Relaxed structures: ScInN2

In ScInN2, every Sc atom was replaced by Al or Ga. Each began in the structure of ScInN2, and the atoms and the lattice relaxed within its symmetry.

ScInN2 (R-3m), relaxed in WC (SIESTA):
{"group": "R-3m", "cell": {"a": 3.266, "c": 15.641}, "sites": [["In", "3a", 0, 0, 0], ["N", "6c", 0, 0, 0.2448], ["Sc", "3b", 0, 0, 0.5]]}

AlInN2 (R-3m), relaxed in PBEsol (VASP):
{"group": "R-3m", "cell": {"a": 3.076, "c": 15.271}, "sites": [["Al", "3b", 0, 0, 0.5], ["In", "3a", 0, 0, 0], ["N", "6c", 0, 0, 0.2388]]}

AlInN2 (R-3m), relaxed in WC (SIESTA):
{"group": "R-3m", "cell": {"a": 3.097, "c": 15.388}, "sites": [["Al", "3b", 0, 0, 0.5], ["In", "3a", 0, 0, 0], ["N", "6c", 0, 0, 0.2384]]}

GaInN2 (R-3m), relaxed in WC (SIESTA):
{"group": "R-3m", "cell": {"a": 3.163, "c": 15.583}, "sites": [["Ga", "3b", 0, 0, 0.5], ["In", "3a", 0, 0, 0], ["N", "6c", 0, 0, 0.2417]]}

GaInN2 (R-3m), held on the lattice of ScInN2, relaxed in PBEsol (VASP):
{"group": "R-3m", "cell": {"a": 3.252, "c": 15.569}, "sites": [["Ga", "3b", 0, 0, 0.5], ["In", "3a", 0, 0, 0], ["N", "6c", 0, 0, 0.2424]]}

GaInN2 (R-3m), held on the lattice of ScInN2, relaxed in r2SCAN (VASP):
{"group": "R-3m", "cell": {"a": 3.265, "c": 15.691}, "sites": [["Ga", "3b", 0, 0, 0.5], ["In", "3a", 0, 0, 0], ["N", "6c", 0, 0, 0.2426]]}

GaInN2 (R-3m), held on the lattice of ScInN2, relaxed in WC (SIESTA):
{"group": "R-3m", "cell": {"a": 3.266, "c": 15.641}, "sites": [["Ga", "3b", 0, 0, 0.5], ["In", "3a", 0, 0, 0], ["N", "6c", 0, 0, 0.242]]}
